Relaxed structures: LiAuP2

The amount of Sb in LiAuP2 was varied, by putting it in place of one P atom in cells of 64, 40 and 24 atoms. In each cell the atoms and the lattice relaxed.

LiAuP2 (C2/m), relaxed in LDA (GPAW):
{"group": "C2/m", "cell": {"a": 8.967, "b": 3.191, "c": 5.42, "beta": 113.36}, "sites": [["Au", "2c", 0, 0, 0.5], ["Li", "2a", 0, 0, 0], ["P", "4i", 0.2457, 0.5, 0.139]]}

LiAuP2 (C2/m), relaxed in PBE0+SOC (our DFT code):
{"group": "C2/m", "cell": {"a": 9.263, "b": 3.248, "c": 5.742, "beta": 116.67}, "sites": [["Au", "2c", 0, 0, 0.5], ["Li", "2a", 0, 0, 0], ["P", "4i", 0.248, 0.5, 0.1303]]}

Sb substituting for P in LiAuP2 (C2/m), 3.12% Sb, relaxed in HSE06 (our DFT code):
64
Lattice="-5.0245 0 10.3209 9.2705 -6.5572 -0.0452 9.2705 6.5572 -0.0452" pbc="T T T"
Li 4.623 -1.641 0.065
Li 4.623 1.641 0.065
P 15.756 0 0.468
P 11.212 -4.92 0.625
P 6.617 -3.292 0.649
P 11.229 -1.641 0.63
P 11.229 1.641 0.63
P 6.617 3.292 0.649
P 11.212 4.92 0.625
P 6.599 0 0.664
Au 17.159 0 2.316
Au 8.044 -3.293 2.529
Au 12.655 -1.64 2.511
Au 8.03 0 2.528
Au 12.655 1.64 2.511
Au 8.044 3.293 2.529
Au 3.306 -1.631 2.601
Au 3.306 1.631 2.601
Sb 0.408 0 4.264
P 4.827 -4.924 4.423
P 9.424 -3.223 4.449
P 9.434 0 4.417
P 9.424 3.223 4.449
P 4.827 4.924 4.423
P 4.755 -1.628 4.467
P 4.755 1.628 4.467
Li 6.77 -3.238 5.073
Li 11.416 -1.59 5.095
Li 6.729 0 5.1
Li 11.416 1.59 5.095
Li 6.77 3.238 5.073
Li -2.449 0 5.156
Li 2.175 -1.887 5.336
Li 2.175 1.887 5.336
P 13.424 0 5.73
P 8.735 -4.83 5.809
P 4.159 -3.312 5.799
P 8.705 -1.599 5.755
P 4.078 0 5.829
P 8.705 1.599 5.755
P 4.159 3.312 5.799
P 8.735 4.83 5.809
Au 10.108 -1.661 7.643
Au 10.108 1.661 7.643
Au 5.55 -3.293 7.695
Au -3.733 0 7.731
Au 5.502 0 7.701
Au 5.55 3.293 7.695
Au 0.839 -1.689 7.761
Au 0.839 1.689 7.761
P 11.515 -1.651 9.523
P 11.515 1.651 9.523
P 6.909 -3.284 9.617
P 2.259 -1.636 9.633
P 6.889 0 9.605
P 2.259 1.636 9.633
P 6.909 3.284 9.617
P -2.366 0 9.655
Li 8.846 -1.659 10.22
Li 13.484 0 10.173
Li 8.846 1.659 10.22
Li 4.238 -3.276 10.256
Li 4.237 0 10.262
Li 4.238 3.276 10.256

Sb substituting for P in LiAuP2 (C2/m), 3.12% Sb, relaxed in PBEsol (our DFT code):
64
Lattice="-4.6973 0 9.9168 9.1023 -6.4764 0.1697 9.1023 6.4764 0.1697" pbc="T T T"
Li 4.549 -1.628 0.375
Li 13.64 -1.633 0.415
Li 4.549 1.628 0.375
Li 13.64 1.633 0.415
P 6.548 -3.26 0.849
P 6.548 3.26 0.849
P 10.927 -4.851 0.866
P 10.954 -1.617 0.866
P 6.524 0 0.877
P 15.538 0 0.889
P 10.954 1.617 0.866
P 10.927 4.851 0.866
Au 8.125 -3.257 2.588
Au 8.105 0 2.598
Au 17.128 0 2.572
Au 8.125 3.257 2.588
Au 3.113 -1.63 2.678
Au 3.113 1.63 2.678
Au 12.325 -1.614 2.781
Au 12.325 1.614 2.781
Sb 0.681 0 4.124
P 4.718 -1.605 4.395
P 4.718 1.605 4.395
P 13.918 -1.614 4.503
P 9.444 0 4.524
P 13.918 1.614 4.503
P 9.433 -3.184 4.551
P 9.433 3.184 4.551
Li 6.75 -3.2 4.894
Li 6.701 0 4.924
Li 6.75 3.2 4.894
Li 15.933 0 5.063
Li 2.252 -1.887 5.442
Li 11.345 -1.562 5.406
Li 11.345 1.562 5.406
Li 2.252 1.887 5.442
P 8.614 -4.798 5.844
P 4.256 -3.282 5.793
P 8.574 -1.584 5.811
P 4.142 0 5.831
P 8.574 1.584 5.811
P 4.256 3.282 5.793
P 8.614 4.798 5.844
P 13.371 0 5.935
Au -3.293 0 7.367
Au 5.805 -3.267 7.545
Au 5.805 3.267 7.545
Au 0.808 -1.646 7.633
Au 5.73 0 7.551
Au 0.808 1.646 7.633
Au 9.93 -1.659 7.724
Au 9.93 1.659 7.724
P -2.001 0 9.34
P 2.383 -1.612 9.364
P 2.383 1.612 9.364
P 7.105 -3.244 9.499
P 11.498 -1.638 9.457
P 7.08 0 9.474
P 11.498 1.638 9.457
P 7.105 3.244 9.499
Li 4.384 -3.223 9.865
Li 4.373 0 9.891
Li 4.384 3.223 9.865
Li 13.476 0 9.969

Sb substituting for P in LiAuP2 (C2/m), 3.12% Sb, relaxed in r2SCAN (our DFT code):
64
Lattice="-4.9281 0 10.1754 9.2618 -6.5698 0.0378 9.2618 6.5698 0.0378" pbc="T T T"
Li 4.623 -1.646 0.137
Li 4.623 1.646 0.137
P 15.747 0 0.625
P 11.196 -4.928 0.723
P 6.617 -3.301 0.718
P 11.211 -1.643 0.731
P 6.6 0 0.731
P 11.211 1.643 0.731
P 6.617 3.301 0.718
P 11.196 4.928 0.723
Au 17.191 0 2.444
Au 8.08 -3.297 2.57
Au 3.304 -1.638 2.61
Au 12.647 -1.643 2.604
Au 8.067 0 2.569
Au 3.304 1.638 2.61
Au 12.647 1.643 2.604
Au 8.08 3.297 2.57
Sb 0.475 0 4.212
P 4.863 -4.931 4.402
P 4.787 -1.628 4.443
P 4.787 1.628 4.443
P 4.863 4.931 4.402
P 9.468 -3.23 4.486
P 9.478 0 4.452
P 9.468 3.23 4.486
Li 6.805 -3.245 5.054
Li -2.401 0 5.052
Li 6.766 0 5.078
Li 6.805 3.245 5.054
Li 11.453 -1.594 5.177
Li 11.453 1.594 5.177
Li 2.22 -1.888 5.335
Li 2.22 1.888 5.335
P 8.757 -4.841 5.839
P 4.206 -3.318 5.796
P 8.73 -1.602 5.788
P 4.124 0 5.828
P 13.466 0 5.81
P 8.73 1.602 5.788
P 4.206 3.318 5.796
P 8.757 4.841 5.839
Au -3.633 0 7.614
Au 5.637 -3.301 7.661
Au 0.879 -1.691 7.703
Au 10.144 -1.666 7.668
Au 5.587 0 7.668
Au 0.879 1.691 7.703
Au 10.144 1.666 7.668
Au 5.637 3.301 7.661
P 11.59 -1.653 9.52
P 2.339 -1.642 9.545
P -2.256 0 9.531
P 2.339 1.642 9.545
P 11.59 1.653 9.52
P 7.008 -3.288 9.573
P 6.985 0 9.559
P 7.008 3.288 9.573
Li 4.324 -3.283 10.162
Li 8.933 -1.662 10.229
Li 4.322 0 10.17
Li 13.564 0 10.162
Li 8.933 1.662 10.229
Li 4.324 3.283 10.162

Sb substituting for P in LiAuP2 (C2/m), 5% Sb, relaxed in HSE06 (our DFT code):
40
Lattice="9.299 0 -0.0285 -4.6495 8.2356 0.0142 4.2784 0 10.2825" pbc="T T T"
Li 4.594 1.668 -0.012
Li -0.003 3.293 0.011
Li 4.646 4.943 -0.003
Li -0.055 6.568 0.002
P 6.49 0 0.526
P 1.954 1.647 0.69
P 6.627 3.29 0.669
P 1.978 4.945 0.683
P -2.696 6.588 0.705
Au 7.885 0 2.383
Au 3.36 1.623 2.592
Au 8.059 3.333 2.55
Au 3.409 4.903 2.565
Au -1.289 6.613 2.606
Sb 9.688 0 4.226
P 4.817 1.61 4.455
P 0.177 3.361 4.474
P 4.826 4.874 4.46
P 0.167 6.626 4.469
Li 6.807 3.275 5.112
Li 2.157 4.961 5.126
Li 6.814 0 5.158
Li 2.207 1.853 5.276
Li 6.857 6.383 5.262
P 4.13 0 5.818
P 8.774 1.756 5.807
P 4.175 3.251 5.809
P 8.825 4.985 5.795
P 4.125 6.479 5.821
Au 5.53 0 7.713
Au 10.173 1.775 7.691
Au 5.562 3.26 7.716
Au 0.913 4.975 7.73
Au 5.524 6.461 7.705
P 6.91 0 9.624
P 11.575 1.666 9.569
P 6.937 3.288 9.631
P 2.287 4.947 9.645
P 6.926 6.57 9.583
Li 13.544 0 10.232

Sb substituting for P in LiAuP2 (C2/m), 5% Sb, relaxed in PBEsol (our DFT code):
40
Lattice="9.1337 0 0.176 -4.5668 8.1364 -0.088 4.4265 0 10.1398" pbc="T T T"
Li -0.054 6.479 0.033
Li 4.513 1.657 0.121
P 6.356 0 0.716
P 1.899 1.624 0.738
P -2.668 6.513 0.65
P 6.493 3.26 0.846
P 1.926 4.876 0.758
Au 7.823 0 2.506
Au -1.25 6.539 2.532
Au 3.316 1.598 2.62
Au 3.412 4.827 2.579
Au 7.979 3.31 2.667
Sb 9.708 0 4.265
P 0.307 3.315 4.336
P 0.27 6.548 4.331
P 4.837 1.588 4.419
P 4.873 4.822 4.424
Li 2.238 4.908 5.048
Li 6.805 3.228 5.136
Li 6.825 0 5.153
Li 2.279 1.843 5.227
Li 6.846 6.294 5.315
P 4.153 0 5.816
P 4.213 3.222 5.8
P 4.16 6.421 5.798
P 8.727 1.715 5.886
P 8.78 4.914 5.888
Au 5.619 0 7.646
Au 1.081 4.914 7.566
Au 5.648 3.222 7.654
Au 5.565 6.361 7.665
Au 10.131 1.776 7.753
P 2.488 4.885 9.441
P 7.041 0 9.513
P 7.055 3.252 9.529
P 7.015 6.488 9.491
P 11.582 1.648 9.579
Li 4.419 3.242 10.134
Li 8.986 4.894 10.222
Li 13.52 0 10.266

Sb substituting for P in LiAuP2 (C2/m), 5% Sb, relaxed in r2SCAN (our DFT code):
40
Lattice="9.2907 0 0.0549 -4.6453 8.2538 -0.0274 4.3666 0 10.2167" pbc="T T T"
Li 4.593 1.674 0.032
Li -0.002 3.296 0.007
Li 4.643 4.957 0.035
Li -0.052 6.58 0.004
P 6.477 0 0.599
P 1.957 1.65 0.707
P 6.62 3.302 0.738
P 1.975 4.952 0.71
P -2.688 6.603 0.68
Au 7.895 0 2.438
Au 3.384 1.629 2.591
Au 8.073 3.346 2.598
Au 3.428 4.907 2.571
Au -1.261 6.625 2.563
Sb 9.728 0 4.253
P 4.86 1.616 4.435
P 0.22 3.367 4.421
P 4.865 4.887 4.448
P 0.215 6.638 4.408
Li 6.844 3.285 5.118
Li 2.199 4.969 5.091
Li 6.859 0 5.159
Li 2.252 1.848 5.25
Li 6.897 6.406 5.278
P 4.176 0 5.806
P 8.804 1.76 5.845
P 4.215 3.257 5.801
P 8.86 4.997 5.829
P 4.159 6.494 5.818
Au 5.601 0 7.679
Au 10.225 1.784 7.711
Au 5.628 3.269 7.685
Au 0.983 4.985 7.658
Au 5.58 6.469 7.683
P 7.008 6.586 9.539
P 7.006 0 9.568
P 11.653 1.668 9.566
P 7.028 3.298 9.577
P 2.383 4.955 9.55
Li 13.625 0 10.247

Sb substituting for P in LiAuP2 (C2/m), 5% Sb, relaxed in PBE0+SOC (our DFT code):
40
Lattice="9.3001 0 -0.0357 -4.65 8.225 0.0178 4.2709 0 10.2556" pbc="T T T"
Li 4.596 1.666 -0.017
Li -0.003 3.288 0.01
Li 4.647 4.937 -0.007
Li -0.054 6.559 0.001
P 6.494 0 0.52
P 1.956 1.645 0.688
P 6.63 3.287 0.663
P 1.98 4.938 0.681
P -2.694 6.58 0.705
Au 7.883 0 2.372
Au 8.057 3.331 2.538
Au 3.36 1.621 2.582
Au 3.407 4.894 2.556
Au -1.29 6.604 2.6
Sb 9.682 0 4.211
P 4.812 1.608 4.439
P 4.82 4.868 4.445
P 0.17 3.357 4.463
P 0.162 6.617 4.457
Li 6.811 0 5.142
Li 6.803 3.272 5.094
Li 2.153 4.953 5.112
Li 6.853 6.375 5.247
Li 2.203 1.85 5.265
P 4.128 0 5.802
P 8.771 1.755 5.789
P 4.174 3.246 5.793
P 8.824 4.979 5.775
P 4.121 6.47 5.807
Au 5.525 0 7.691
Au 10.167 1.778 7.666
Au 5.557 3.256 7.693
Au 0.907 4.969 7.711
Au 5.517 6.447 7.684
P 11.567 1.665 9.536
P 6.902 0 9.595
P 6.928 3.284 9.602
P 2.278 4.941 9.62
P 6.917 6.56 9.554
Li 13.538 0 10.199

Sb substituting for P in LiAuP2 (C2/m), 8.33% Sb, relaxed in HSE06 (our DFT code):
24
Lattice="-2.1581 4.9825 -5.1589 2.1581 4.9825 5.1589 9.2959 0 0.0083" pbc="T T T"
P 4.32 4.983 -4.591
Au 5.725 4.983 -2.727
Au 1.247 3.342 -2.542
Au 1.247 6.623 -2.542
Sb 7.538 4.983 -0.88
P 7.285 1.629 -0.678
P 7.285 8.336 -0.678
P 2.666 3.335 -0.647
P 2.666 6.63 -0.647
Li 4.615 1.681 -0.026
Li 4.615 8.284 -0.026
Li 0.058 3.086 0.13
Li 4.681 4.983 0.065
Li 0.058 6.879 0.13
P 2.024 1.647 0.693
P 6.633 3.229 0.708
P 1.981 4.983 0.708
P 6.633 6.736 0.708
P 2.024 8.318 0.693
Au 8.052 3.221 2.584
Au 3.398 4.983 2.597
Au 8.052 6.744 2.584
P 4.822 4.983 4.481
Li 11.435 4.983 5.159

Sb substituting for P in LiAuP2 (C2/m), 8.33% Sb, relaxed in PBEsol (our DFT code):
24
Lattice="-2.2296 4.9225 -5.0875 2.2296 4.9225 5.0875 9.1173 0 0.2131" pbc="T T T"
P 4.08 4.922 -4.316
Au 1.154 3.319 -2.457
Au 5.558 4.922 -2.52
Au 1.154 6.526 -2.457
Sb 7.473 4.922 -0.78
P 2.617 3.308 -0.611
P 2.617 6.537 -0.611
P 7.134 1.599 -0.513
P 7.134 8.246 -0.513
Li 4.531 1.697 0.097
Li 4.611 4.922 0.144
Li 4.531 8.148 0.097
Li 9.165 3.017 0.338
Li 9.165 6.828 0.338
P 1.984 1.615 0.735
P 1.984 8.23 0.735
P 1.91 4.922 0.779
P 6.51 3.223 0.866
P 6.51 6.621 0.866
Au 3.393 4.922 2.603
Au 7.942 3.186 2.716
Au 7.942 6.658 2.716
P 4.886 4.922 4.422
Li 11.33 4.922 5.29

Sb substituting for P in LiAuP2 (C2/m), 8.33% Sb, relaxed in r2SCAN (our DFT code):
24
Lattice="-2.1999 4.994 -5.1276 2.1999 4.994 5.1276 9.2885 0 0.0866" pbc="T T T"
P 4.26 4.994 -4.486
Au 5.691 4.994 -2.644
Au 1.229 3.35 -2.514
Au 1.229 6.638 -2.514
Sb 7.543 4.994 -0.833
P 7.272 1.629 -0.614
P 2.667 3.344 -0.638
P 2.667 6.644 -0.638
P 7.272 8.359 -0.614
Li 4.612 1.69 0.017
Li 4.612 8.298 0.017
Li 0.059 3.097 0.135
Li 4.683 4.994 0.097
Li 0.059 6.891 0.135
P 2.025 1.65 0.71
P 1.981 4.994 0.728
P 2.025 8.338 0.71
P 6.626 3.243 0.772
P 6.626 6.746 0.772
Au 8.061 3.232 2.633
Au 3.421 4.994 2.596
Au 8.061 6.756 2.633
P 4.869 4.994 4.458
Li 11.467 4.994 5.206

Sb substituting for P in LiAuP2 (C2/m), 8.33% Sb, relaxed in LDA (GPAW):
24
Lattice="-2.2515 4.8807 -5.0598 2.2515 4.8807 5.0598 8.9768 0 0.3098" pbc="T T T"
P 3.943 4.881 -4.192
Au 1.103 3.295 -2.421
Au 5.446 4.881 -2.414
Au 1.103 6.467 -2.421
Sb 7.381 4.881 -0.72
P 2.584 3.285 -0.589
P 2.584 6.477 -0.589
P 7.022 1.578 -0.428
P 7.022 8.183 -0.428
Li 4.464 1.697 0.15
Li 4.544 4.881 0.195
Li 4.464 8.065 0.15
Li 9.017 2.98 0.426
Li 9.017 6.781 0.426
P 1.951 1.599 0.746
P 1.951 8.162 0.746
P 1.868 4.881 0.801
P 6.409 3.213 0.93
P 6.409 6.549 0.93
Au 3.371 4.881 2.61
Au 7.843 3.176 2.779
Au 7.843 6.586 2.779
P 4.888 4.881 4.409
Li 11.211 4.881 5.363

Sb substituting for P in LiAuP2 (C2/m), 8.33% Sb, relaxed in PBE0+SOC (our DFT code):
24
Lattice="-2.1575 4.9747 -5.1408 2.1575 4.9747 5.1408 9.2993 0 0.0058" pbc="T T T"
P 4.326 4.975 -4.578
Au 5.728 4.975 -2.721
Au 1.249 3.338 -2.535
Au 1.249 6.612 -2.535
Sb 7.538 4.975 -0.879
P 7.289 1.629 -0.683
P 7.289 8.321 -0.683
P 2.666 3.331 -0.648
P 2.666 6.619 -0.648
Li 4.617 1.679 -0.025
Li 4.617 8.271 -0.025
Li 0.058 3.081 0.13
Li 4.681 4.975 0.063
Li 0.058 6.868 0.13
P 2.026 1.644 0.692
P 6.633 3.223 0.708
P 1.981 4.975 0.709
P 6.633 6.726 0.708
P 2.026 8.306 0.692
Au 8.053 3.211 2.573
Au 3.4 4.975 2.587
Au 8.053 6.738 2.573
P 4.824 4.975 4.461
Li 11.439 4.975 5.139
